Relaxed structures: In2S3

Films of In2S3 with (10-10) faces were cut to different thicknesses. Each has the bulk's composition, and bare surfaces. The in-plane lattice was held at the bulk's, and all atoms relaxed.

The (10-10) surface of In2S3 (R-3c), 3.8 Å film, relaxed in HSE06:
20
Lattice="17.6675 0 0 0 6.5868 0 0 0 15.309" pbc="T T F"
S 13.231 1.627 6.282
S 4.397 4.96 6.282
S 7.494 1.344 6.412
S 1.348 1.951 6.423
S 10.182 4.636 6.423
S 16.327 5.243 6.412
In 0.432 0 7.655
In 5.583 0.008 7.651
In 9.266 0 7.655
In 3.251 3.301 7.658
In 8.402 3.293 7.654
In 12.085 3.285 7.658
In 17.236 3.294 7.654
In 14.416 6.579 7.651
S 16.319 1.342 8.886
S 10.174 1.949 8.897
S 1.34 4.638 8.897
S 7.485 5.245 8.886
S 4.437 1.667 9.027
S 13.27 4.92 9.027

The (10-10) surface of In2S3 (R-3c), 3.8 Å film, relaxed in PBEsol:
20
Lattice="17.6067 0 0 0 6.5734 0 0 0 15.309" pbc="T T F"
S 13.158 1.598 6.271
S 4.354 4.975 6.271
S 7.472 1.339 6.393
S 1.35 1.951 6.415
S 10.153 4.622 6.415
S 16.275 5.234 6.393
In 5.565 0.016 7.647
In 14.368 6.558 7.647
In 9.237 0.001 7.654
In 3.239 3.303 7.662
In 8.37 3.286 7.655
In 12.042 3.271 7.662
In 17.173 3.288 7.655
In 0.433 6.572 7.654
S 16.257 1.335 8.894
S 10.135 1.948 8.916
S 1.332 4.626 8.916
S 7.454 5.238 8.894
S 4.449 1.689 9.038
S 13.252 4.885 9.038

The (10-10) surface of In2S3 (R-3c), 3.8 Å film, relaxed in r2SCAN:
20
Lattice="17.7306 0 0 0 6.6016 0 0 0 15.309" pbc="T T F"
S 13.263 1.616 6.281
S 4.398 4.986 6.281
S 7.522 1.348 6.401
S 1.357 1.956 6.419
S 10.222 4.645 6.419
S 16.388 5.254 6.401
In 5.605 0.013 7.649
In 14.47 6.588 7.649
In 9.299 0.001 7.654
In 3.26 3.314 7.66
In 8.431 3.3 7.655
In 12.126 3.288 7.66
In 17.297 3.301 7.655
In 0.434 6.601 7.654
S 16.374 1.345 8.89
S 10.208 1.953 8.908
S 1.343 4.649 8.908
S 7.508 5.257 8.89
S 4.468 1.685 9.028
S 13.333 4.917 9.028

The (10-10) surface of In2S3 (R-3c), 3.8 Å film, relaxed in r2SCAN+D4:
20
Lattice="17.6557 0 0 0 6.5818 0 0 0 15.309" pbc="T T F"
S 13.213 1.617 6.275
S 4.385 4.965 6.275
S 7.488 1.343 6.396
S 1.351 1.951 6.411
S 10.179 4.631 6.411
S 16.316 5.239 6.396
In 5.58 0.011 7.65
In 14.408 6.571 7.65
In 0.438 -0.001 7.654
In 9.266 0.001 7.654
In 3.247 3.302 7.659
In 8.39 3.29 7.655
In 12.075 3.28 7.659
In 17.218 3.291 7.655
S 16.304 1.34 8.898
S 10.167 1.948 8.913
S 1.34 4.634 8.913
S 7.477 5.242 8.898
S 4.443 1.674 9.034
S 13.271 4.908 9.034

The (10-10) surface of In2S3 (R-3c), 5.7 Å film, relaxed in HSE06:
30
Lattice="17.6675 0 0 0 6.5868 0 0 0 17.2066" pbc="T T F"
S 1.404 2.903 5.529
S 10.238 3.684 5.529
S 13.513 1.069 5.986
S 4.679 5.518 5.986
In 12.05 2.748 6.824
In 3.216 3.839 6.824
S 8.167 0.384 6.969
S 17 6.203 6.969
In 8.808 2.766 7.201
In 17.642 3.82 7.201
In 14.675 0.136 7.852
In 5.841 6.45 7.852
S 4.147 1.994 8.282
S 12.981 4.593 8.282
S 16.195 2.419 8.603
S 7.361 4.168 8.603
S 10.576 1.994 8.924
S 1.742 4.593 8.924
In 0.048 0.136 9.355
In 8.882 6.45 9.355
In 5.914 2.766 10.006
In 14.748 3.82 10.006
S 6.556 0.384 10.237
S 15.39 6.203 10.237
In 2.673 2.748 10.383
In 11.507 3.839 10.383
S 1.21 1.069 11.221
S 10.044 5.518 11.221
S 13.319 2.903 11.677
S 4.485 3.684 11.677

The (10-10) surface of In2S3 (R-3c), 5.7 Å film, relaxed in PBEsol:
30
Lattice="17.6067 0 0 0 6.5734 0 0 0 17.2066" pbc="T T F"
S 1.392 2.87 5.554
S 10.195 3.703 5.554
S 13.464 1.072 5.975
S 4.661 5.501 5.975
In 12.005 2.74 6.84
In 3.201 3.833 6.84
S 8.144 0.356 6.957
S 16.947 6.217 6.957
In 8.784 2.74 7.221
In 17.587 3.834 7.221
In 14.624 0.167 7.86
In 5.82 6.407 7.86
S 4.124 1.962 8.276
S 12.928 4.611 8.276
S 16.139 2.407 8.603
S 7.336 4.166 8.603
S 10.548 1.962 8.931
S 1.745 4.611 8.931
In 0.049 0.167 9.346
In 8.852 6.407 9.346
In 5.888 2.74 9.986
In 14.691 3.834 9.986
S 6.529 0.356 10.25
S 15.332 6.217 10.25
In 2.668 2.74 10.366
In 11.471 3.833 10.366
S 1.208 1.072 11.232
S 10.011 5.501 11.232
S 13.28 2.87 11.652
S 4.477 3.703 11.652

The (10-10) surface of In2S3 (R-3c), 5.7 Å film, relaxed in r2SCAN:
30
Lattice="17.7306 0 0 0 6.6016 0 0 0 17.2066" pbc="T T F"
S 1.409 2.875 5.548
S 10.274 3.727 5.548
S 13.563 1.087 5.994
S 4.697 5.514 5.994
In 12.09 2.763 6.83
In 3.224 3.838 6.83
S 8.175 0.386 6.947
S 17.04 6.216 6.947
In 8.84 2.765 7.2
In 17.705 3.837 7.2
In 14.721 0.154 7.874
In 5.855 6.447 7.874
S 4.162 1.979 8.284
S 13.028 4.622 8.284
S 16.253 2.428 8.603
S 7.388 4.173 8.603
S 10.613 1.979 8.922
S 1.748 4.622 8.922
In 0.055 0.154 9.333
In 8.92 6.447 9.333
In 5.935 2.765 10.007
In 14.801 3.837 10.007
S 6.601 0.386 10.26
S 15.466 6.216 10.26
In 2.686 2.763 10.377
In 11.551 3.838 10.377
S 1.213 1.087 11.213
S 10.078 5.514 11.213
S 13.367 2.875 11.659
S 4.501 3.727 11.659

The (10-10) surface of In2S3 (R-3c), 5.7 Å film, relaxed in r2SCAN+D4:
30
Lattice="17.6557 0 0 0 6.5818 0 0 0 17.2066" pbc="T T F"
S 1.4 2.828 5.56
S 10.228 3.753 5.56
S 13.503 1.085 5.993
S 4.675 5.497 5.993
In 12.042 2.769 6.824
In 3.214 3.813 6.824
S 8.135 0.384 6.94
S 16.963 6.198 6.94
In 8.797 2.758 7.192
In 17.625 3.823 7.192
In 14.649 0.153 7.881
In 5.821 6.429 7.881
S 4.143 1.966 8.293
S 12.97 4.615 8.293
S 16.184 2.416 8.603
S 7.357 4.166 8.603
S 10.571 1.966 8.913
S 1.743 4.615 8.913
In 0.064 0.153 9.325
In 8.892 6.429 9.325
In 5.916 2.758 10.014
In 14.744 3.823 10.014
S 6.578 0.384 10.266
S 15.406 6.198 10.266
In 2.671 2.769 10.382
In 11.499 3.813 10.382
S 1.211 1.085 11.213
S 10.038 5.497 11.213
S 13.313 2.828 11.647
S 4.485 3.753 11.647

The (10-10) surface of In2S3 (R-3c), 7.6 Å film, relaxed in HSE06:
40
Lattice="17.6675 0 0 0 6.5868 0 0 0 19.1042" pbc="T T F"
S 13.398 1.854 5.993
S 4.564 4.732 5.993
S 7.47 1.198 6.382
S 1.101 2.419 6.374
S 9.934 4.167 6.374
S 16.304 5.388 6.382
In 14.457 0.229 7.429
In 0.386 0.333 7.382
In 12.002 3.175 7.448
In 3.168 3.412 7.448
In 9.219 6.254 7.382
In 5.623 6.358 7.429
In 8.3 2.844 8.135
In 17.134 3.742 8.135
S 10.403 1.46 8.622
S 1.569 5.126 8.622
S 4.344 1.508 8.675
S 13.177 5.079 8.675
S 16.253 1.456 8.81
S 7.419 5.131 8.81
S 13.193 1.837 10.294
S 4.359 4.749 10.294
S 7.435 1.785 10.429
S 16.268 4.801 10.429
S 1.375 1.833 10.482
S 10.209 4.754 10.482
In 3.478 0.449 10.969
In 12.312 6.138 10.969
In 17.444 0.118 11.656
In 11.393 2.961 11.723
In 14.989 3.064 11.675
In 6.155 3.522 11.675
In 2.559 3.626 11.723
In 8.611 6.469 11.656
S 10.678 0.874 12.73
S 4.308 2.095 12.722
S 13.142 4.492 12.722
S 1.844 5.713 12.73
S 16.048 1.439 13.112
S 7.215 5.148 13.112

The (10-10) surface of In2S3 (R-3c), 7.6 Å film, relaxed in PBEsol:
40
Lattice="17.6067 0 0 0 6.5734 0 0 0 19.1042" pbc="T T F"
S 13.36 1.804 6.035
S 4.556 4.769 6.035
S 7.492 1.167 6.417
S 16.296 5.406 6.417
S 1.095 2.553 6.497
S 9.899 4.02 6.497
In 0.377 0.42 7.43
In 9.18 6.154 7.43
In 14.437 0.205 7.482
In 5.634 6.369 7.482
In 11.988 3.036 7.596
In 3.184 3.538 7.596
In 8.324 2.777 8.248
In 17.128 3.797 8.248
S 10.409 1.287 8.728
S 4.403 1.591 8.713
S 13.206 4.982 8.713
S 1.606 5.287 8.728
S 16.179 1.457 8.901
S 7.375 5.116 8.901
S 13.166 1.83 10.203
S 4.362 4.744 10.203
S 7.335 1.695 10.391
S 1.329 2 10.376
S 10.132 4.573 10.376
S 16.138 4.878 10.391
In 3.413 0.51 10.856
In 12.217 6.063 10.856
In 17.357 0.251 11.508
In 8.553 6.323 11.508
In 14.907 3.082 11.622
In 6.104 3.491 11.622
In 11.361 2.867 11.674
In 2.557 3.706 11.674
S 10.643 0.734 12.608
S 1.839 5.84 12.608
S 4.245 2.119 12.688
S 13.049 4.454 12.688
S 15.985 1.483 13.069
S 7.181 5.091 13.069

The (10-10) surface of In2S3 (R-3c), 7.6 Å film, relaxed in r2SCAN:
40
Lattice="17.7306 0 0 0 6.6016 0 0 0 19.1042" pbc="T T F"
S 13.46 1.855 6.014
S 4.595 4.746 6.014
S 7.503 1.191 6.385
S 1.108 2.485 6.417
S 9.974 4.116 6.417
S 16.369 5.41 6.385
In 0.374 0.371 7.379
In 9.239 6.23 7.379
In 14.522 0.224 7.451
In 12.053 3.125 7.515
In 3.188 3.476 7.515
In 5.656 6.378 7.451
In 8.353 2.824 8.175
In 17.219 3.778 8.175
S 10.451 1.381 8.648
S 1.586 5.221 8.648
S 4.371 1.53 8.683
S 13.237 5.072 8.683
S 16.305 1.464 8.839
S 7.44 5.138 8.839
S 13.246 1.837 10.265
S 4.38 4.765 10.265
S 7.449 1.771 10.421
S 16.315 4.831 10.421
S 1.369 1.92 10.456
S 10.235 4.682 10.456
In 3.467 0.477 10.929
In 12.332 6.125 10.929
In 17.498 0.176 11.589
In 8.632 6.426 11.589
In 11.446 2.929 11.726
In 15.029 3.077 11.653
In 6.164 3.525 11.653
In 2.581 3.672 11.726
S 10.712 0.815 12.687
S 4.317 2.109 12.719
S 13.182 4.492 12.719
S 1.847 5.786 12.687
S 16.091 1.446 13.09
S 7.226 5.156 13.09

The (10-10) surface of In2S3 (R-3c), 7.6 Å film, relaxed in r2SCAN+D4:
40
Lattice="17.6557 0 0 0 6.5818 0 0 0 19.1042" pbc="T T F"
S 13.41 1.853 6.016
S 4.582 4.728 6.016
S 7.472 1.197 6.385
S 1.105 2.481 6.424
S 9.932 4.101 6.424
S 16.3 5.385 6.385
In 14.459 0.217 7.449
In 0.375 0.368 7.381
In 9.203 6.214 7.381
In 5.632 6.365 7.449
In 12.005 3.11 7.529
In 3.177 3.472 7.529
In 8.314 2.822 8.181
In 17.142 3.76 8.181
S 10.409 1.374 8.661
S 4.357 1.53 8.688
S 13.185 5.052 8.688
S 1.581 5.208 8.661
S 16.233 1.45 8.847
S 7.405 5.132 8.847
S 13.194 1.841 10.257
S 4.366 4.741 10.257
S 7.414 1.761 10.416
S 1.361 1.917 10.443
S 10.189 4.665 10.443
S 16.241 4.82 10.416
In 3.456 0.469 10.923
In 12.284 6.112 10.923
In 17.421 0.181 11.575
In 8.593 6.401 11.575
In 11.395 2.923 11.723
In 14.967 3.074 11.655
In 6.139 3.508 11.655
In 2.567 3.659 11.723
S 10.666 0.81 12.68
S 4.298 2.094 12.719
S 13.126 4.488 12.719
S 1.838 5.772 12.68
S 16.016 1.437 13.088
S 7.188 5.144 13.088
